Relaxed structures: Zr2IrCo

In Zr2IrCo, one Zr atom in 16 was replaced by Sc, Ti or Nb. All runs used one cell of 32 atoms, in which the atoms and the lattice relaxed.

Zr2IrCo (P4/mmm), spin-polarized, not the ground state, relaxed in r2SCAN:
{"group": "P4/mmm", "cell": {"a": 4.586, "c": 3.297}, "sites": [["Co", "1a", 0, 0, 0], ["Ir", "1c", 0.5, 0.5, 0], ["Zr", "2e", 0, 0.5, 0.5]]}

Zr2IrCo (P4/mmm), spin-polarized, not the ground state, relaxed in PBEsol:
{"group": "P4/mmm", "cell": {"a": 4.498, "c": 3.296}, "sites": [["Co", "1a", 0, 0, 0], ["Ir", "1c", 0.5, 0.5, 0], ["Zr", "2e", 0, 0.5, 0.5]]}

Zr2IrCo (P4/mmm), spin-polarized, not the ground state, relaxed in HSE06:
{"group": "P4/mmm", "cell": {"a": 4.632, "c": 3.241}, "sites": [["Co", "1a", 0, 0, 0], ["Ir", "1c", 0.5, 0.5, 0], ["Zr", "2e", 0, 0.5, 0.5]]}

Sc substituting for Zr in Zr2IrCo (P4/mmm), 1 in 16, spin-polarized, not the ground state, relaxed in r2SCAN:
{"group": "Immm", "cell": {"a": 9.17, "b": 9.181, "c": 13.135}, "sites": [["Co", "8m", 0.2495, 0, 0.1259], ["Co", "8m", 0.2495, 0.5, 0.1249], ["Ir", "8l", 0, 0.2484, 0.3746], ["Ir", "8l", 0, 0.2507, 0.1247], ["Sc", "2b", 0, 0.5, 0.5], ["Zr", "2a", 0, 0, 0], ["Zr", "2c", 0, 0, 0.5], ["Zr", "2d", 0, 0.5, 0], ["Zr", "4i", 0, 0, 0.2496], ["Zr", "4j", 0, 0.5, 0.2516], ["Zr", "8k", 0.25, 0.25, 0.25], ["Zr", "8n", 0.2481, 0.2516, 0.5]]}

Sc substituting for Zr in Zr2IrCo (P4/mmm), 1 in 16, spin-polarized, not the ground state, relaxed in PBEsol:
{"group": "Immm", "cell": {"a": 8.988, "b": 8.996, "c": 13.157}, "sites": [["Co", "8l", 0, 0.2489, 0.1262], ["Co", "8l", 0, 0.2508, 0.3759], ["Ir", "8m", 0.2494, 0.5, 0.3751], ["Ir", "8m", 0.2495, 0, 0.3754], ["Sc", "2d", 0, 0.5, 0], ["Zr", "2a", 0, 0, 0], ["Zr", "2b", 0, 0.5, 0.5], ["Zr", "2c", 0, 0, 0.5], ["Zr", "4i", 0, 0, 0.25], ["Zr", "4j", 0, 0.5, 0.2484], ["Zr", "8k", 0.25, 0.25, 0.25], ["Zr", "8n", 0.2479, 0.2512, 0]]}

Sc substituting for Zr in Zr2IrCo (P4/mmm), 1 in 16, spin-polarized, not the ground state, relaxed in HSE06:
{"group": "Immm", "cell": {"a": 9.231, "b": 9.255, "c": 12.987}, "sites": [["Co", "8m", 0.2493, 0, 0.3739], ["Co", "8m", 0.2496, 0.5, 0.3751], ["Ir", "8l", 0, 0.2478, 0.1259], ["Ir", "8l", 0, 0.2508, 0.3754], ["Sc", "2d", 0, 0.5, 0], ["Zr", "2a", 0, 0, 0], ["Zr", "2b", 0, 0.5, 0.5], ["Zr", "2c", 0, 0, 0.5], ["Zr", "4i", 0, 0, 0.2507], ["Zr", "4j", 0, 0.5, 0.2485], ["Zr", "8k", 0.25, 0.25, 0.25], ["Zr", "8n", 0.2478, 0.2514, 0]]}

Ti substituting for Zr in Zr2IrCo (P4/mmm), 1 in 16, spin-polarized, not the ground state, relaxed in r2SCAN:
{"group": "Immm", "cell": {"a": 9.133, "b": 9.148, "c": 13.138}, "sites": [["Co", "8l", 0, 0.2448, 0.1223], ["Co", "8l", 0, 0.2495, 0.3756], ["Ir", "8m", 0.2453, 0, 0.1224], ["Ir", "8m", 0.2495, 0.5, 0.1253], ["Ti", "2a", 0, 0, 0], ["Zr", "2b", 0, 0.5, 0.5], ["Zr", "2c", 0, 0, 0.5], ["Zr", "2d", 0, 0.5, 0], ["Zr", "4i", 0, 0, 0.2478], ["Zr", "4j", 0, 0.5, 0.25], ["Zr", "8k", 0.25, 0.25, 0.25], ["Zr", "8n", 0.2474, 0.2484, 0]]}

Ti substituting for Zr in Zr2IrCo (P4/mmm), 1 in 16, spin-polarized, not the ground state, relaxed in PBEsol:
{"group": "Immm", "cell": {"a": 8.932, "b": 8.962, "c": 13.189}, "sites": [["Co", "8l", 0, 0.2496, 0.3761], ["Co", "8l", 0, 0.2579, 0.1199], ["Ir", "8m", 0.2444, 0.5, 0.1214], ["Ir", "8m", 0.2493, 0, 0.1256], ["Ti", "2d", 0, 0.5, 0], ["Zr", "2a", 0, 0, 0], ["Zr", "2b", 0, 0.5, 0.5], ["Zr", "2c", 0, 0, 0.5], ["Zr", "4i", 0, 0, 0.2506], ["Zr", "4j", 0, 0.5, 0.2482], ["Zr", "8k", 0.25, 0.25, 0.25], ["Zr", "8n", 0.2473, 0.2505, 0]]}

Ti substituting for Zr in Zr2IrCo (P4/mmm), 1 in 16, spin-polarized, not the ground state, relaxed in HSE06:
{"group": "Immm", "cell": {"a": 9.226, "b": 9.235, "c": 12.922}, "sites": [["Co", "8l", 0, 0.2506, 0.3751], ["Co", "8l", 0, 0.2544, 0.1228], ["Ir", "8m", 0.2461, 0.5, 0.123], ["Ir", "8m", 0.2498, 0, 0.1251], ["Ti", "2d", 0, 0.5, 0], ["Zr", "2a", 0, 0, 0], ["Zr", "2b", 0, 0.5, 0.5], ["Zr", "2c", 0, 0, 0.5], ["Zr", "4i", 0, 0, 0.2496], ["Zr", "4j", 0, 0.5, 0.2475], ["Zr", "8k", 0.25, 0.25, 0.25], ["Zr", "8n", 0.2478, 0.2519, 0]]}

Nb substituting for Zr in Zr2IrCo (P4/mmm), 1 in 16, spin-polarized, not the ground state, relaxed in r2SCAN:
{"group": "Immm", "cell": {"a": 9.13, "b": 9.149, "c": 13.195}, "sites": [["Co", "8l", 0, 0.2501, 0.3751], ["Co", "8l", 0, 0.254, 0.1237], ["Ir", "8m", 0.2463, 0.5, 0.1243], ["Ir", "8m", 0.2491, 0, 0.1248], ["Nb", "2d", 0, 0.5, 0], ["Zr", "2a", 0, 0, 0], ["Zr", "2b", 0, 0.5, 0.5], ["Zr", "2c", 0, 0, 0.5], ["Zr", "4i", 0, 0, 0.2502], ["Zr", "4j", 0, 0.5, 0.2494], ["Zr", "8k", 0.25, 0.25, 0.25], ["Zr", "8n", 0.2479, 0.2516, 0]]}

Nb substituting for Zr in Zr2IrCo (P4/mmm), 1 in 16, spin-polarized, not the ground state, relaxed in PBEsol:
{"group": "Immm", "cell": {"a": 8.949, "b": 8.962, "c": 13.224}, "sites": [["Co", "8l", 0, 0.2499, 0.3762], ["Co", "8l", 0, 0.2554, 0.1215], ["Ir", "8m", 0.2465, 0.5, 0.1241], ["Ir", "8m", 0.2492, 0, 0.1248], ["Nb", "2d", 0, 0.5, 0], ["Zr", "2a", 0, 0, 0], ["Zr", "2b", 0, 0.5, 0.5], ["Zr", "2c", 0, 0, 0.5], ["Zr", "4i", 0, 0, 0.2503], ["Zr", "4j", 0, 0.5, 0.2496], ["Zr", "8k", 0.25, 0.25, 0.25], ["Zr", "8n", 0.2478, 0.2515, 0]]}

Nb substituting for Zr in Zr2IrCo (P4/mmm), 1 in 16, spin-polarized, not the ground state, relaxed in HSE06:
{"group": "Immm", "cell": {"a": 9.229, "b": 9.249, "c": 12.941}, "sites": [["Co", "8l", 0, 0.2502, 0.3755], ["Co", "8l", 0, 0.2536, 0.1239], ["Ir", "8m", 0.2457, 0.5, 0.1235], ["Ir", "8m", 0.2491, 0, 0.1253], ["Nb", "2d", 0, 0.5, 0], ["Zr", "2a", 0, 0, 0], ["Zr", "2b", 0, 0.5, 0.5], ["Zr", "2c", 0, 0, 0.5], ["Zr", "4i", 0, 0, 0.2504], ["Zr", "4j", 0, 0.5, 0.2492], ["Zr", "8k", 0.25, 0.25, 0.25], ["Zr", "8n", 0.2485, 0.2504, 0]]}
